Relaxed structures: CaB2SiO6

In CaB2SiO6, every Ca atom was replaced by Mg, Zn, Sr or Cd. Each began in the structure of CaB2SiO6, and the atoms and the lattice relaxed within its symmetry.

CaB2SiO6 (R-3), relaxed in HSE06 (our DFT code):
{"group": "R-3", "cell": {"a": 4.61, "c": 15.389}, "sites": [["B", "6c", 0, 0, 0.2301], ["Ca", "3a", 0, 0, 0], ["O", "18f", 0.0104, 0.4052, 0.9013], ["Si", "3b", 0, 0, 0.5]]}

CaB2SiO6 (R-3), relaxed in optB86b-vdW (VASP):
{"group": "R-3", "cell": {"a": 4.642, "c": 15.26}, "sites": [["B", "6c", 0, 0, 0.2312], ["Ca", "3a", 0, 0, 0], ["O", "18f", 0.0103, 0.4033, 0.9022], ["Si", "3b", 0, 0, 0.5]]}

MgB2SiO6 (R-3), relaxed in optB86b-vdW (VASP):
{"group": "R-3", "cell": {"a": 4.512, "c": 14.087}, "sites": [["B", "6c", 0, 0, 0.2392], ["Mg", "3a", 0, 0, 0], ["O", "18f", 0.0107, 0.6327, 0.9084], ["Si", "3b", 0, 0, 0.5]]}

ZnB2SiO6 (R-3), relaxed in optB86b-vdW (VASP):
{"group": "R-3", "cell": {"a": 4.532, "c": 14.086}, "sites": [["B", "6c", 0, 0, 0.2393], ["O", "18f", 0.0109, 0.3817, 0.908], ["Si", "3b", 0, 0, 0.5], ["Zn", "3a", 0, 0, 0]]}

SrB2SiO6 (R-3), relaxed in PBEsol (our DFT code):
{"group": "R-3", "cell": {"a": 4.685, "c": 16.013}, "sites": [["B", "6c", 0, 0, 0.2267], ["O", "18f", 0.0099, 0.5933, 0.8987], ["Si", "3b", 0, 0, 0.5], ["Sr", "3a", 0, 0, 0]]}

SrB2SiO6 (R-3), relaxed in r2SCAN (our DFT code):
{"group": "R-3", "cell": {"a": 4.688, "c": 16.051}, "sites": [["B", "6c", 0, 0, 0.2268], ["O", "18f", 0.01, 0.4205, 0.8984], ["Si", "3b", 0, 0, 0.5], ["Sr", "3a", 0, 0, 0]]}

SrB2SiO6 (R-3), relaxed in optB86b-vdW (VASP):
{"group": "R-3", "cell": {"a": 4.715, "c": 15.976}, "sites": [["B", "6c", 0, 0, 0.2273], ["O", "18f", 0.01, 0.419, 0.8991], ["Si", "3b", 0, 0, 0.5], ["Sr", "3a", 0, 0, 0]]}

CdB2SiO6 (R-3), relaxed in HSE06 (our DFT code):
{"group": "R-3", "cell": {"a": 4.594, "c": 15.014}, "sites": [["B", "6c", 0, 0, 0.2323], ["Cd", "3a", 0, 0, 0], ["O", "18f", 0.0109, 0.6102, 0.9026], ["Si", "3b", 0, 0, 0.5]]}

CdB2SiO6 (R-3), relaxed in PBEsol (our DFT code):
{"group": "R-3", "cell": {"a": 4.609, "c": 14.868}, "sites": [["B", "6c", 0, 0, 0.233], ["Cd", "3a", 0, 0, 0], ["O", "18f", 0.0107, 0.6116, 0.9033], ["Si", "3b", 0, 0, 0.5]]}

CdB2SiO6 (R-3), relaxed in r2SCAN (our DFT code):
{"group": "R-3", "cell": {"a": 4.603, "c": 14.927}, "sites": [["B", "6c", 0, 0, 0.2331], ["Cd", "3a", 0, 0, 0], ["O", "18f", 0.0107, 0.4009, 0.903], ["Si", "3b", 0, 0, 0.5]]}

CdB2SiO6 (R-3), relaxed in optB86b-vdW (VASP):
{"group": "R-3", "cell": {"a": 4.638, "c": 14.908}, "sites": [["B", "6c", 0, 0, 0.2333], ["Cd", "3a", 0, 0, 0], ["O", "18f", 0.0108, 0.61, 0.9034], ["Si", "3b", 0, 0, 0.5]]}

SrB2SiO6 (R-3), held on the lattice of CaB2SiO6, relaxed in HSE06 (our DFT code):
{"group": "R-3", "cell": {"a": 4.61, "c": 15.389}, "sites": [["B", "6c", 0, 0, 0.2287], ["O", "18f", 0.0087, 0.5905, 0.9003], ["Si", "3b", 0, 0, 0.5], ["Sr", "3a", 0, 0, 0]]}

SrB2SiO6 (R-3), held on the lattice of CaB2SiO6, relaxed in PBEsol (our DFT code):
{"group": "R-3", "cell": {"a": 4.617, "c": 15.276}, "sites": [["B", "6c", 0, 0, 0.2291], ["O", "18f", 0.0083, 0.4156, 0.9009], ["Si", "3b", 0, 0, 0.5], ["Sr", "3a", 0, 0, 0]]}

SrB2SiO6 (R-3), held on the lattice of CaB2SiO6, relaxed in r2SCAN (our DFT code):
{"group": "R-3", "cell": {"a": 4.616, "c": 15.314}, "sites": [["B", "6c", 0, 0, 0.2292], ["O", "18f", 0.0084, 0.5894, 0.9007], ["Si", "3b", 0, 0, 0.5], ["Sr", "3a", 0, 0, 0]]}

SrB2SiO6 (R-3), held on the lattice of CaB2SiO6, relaxed in optB86b-vdW (VASP):
{"group": "R-3", "cell": {"a": 4.642, "c": 15.264}, "sites": [["B", "6c", 0, 0, 0.2296], ["O", "18f", 0.0083, 0.5905, 0.9013], ["Si", "3b", 0, 0, 0.5], ["Sr", "3a", 0, 0, 0]]}
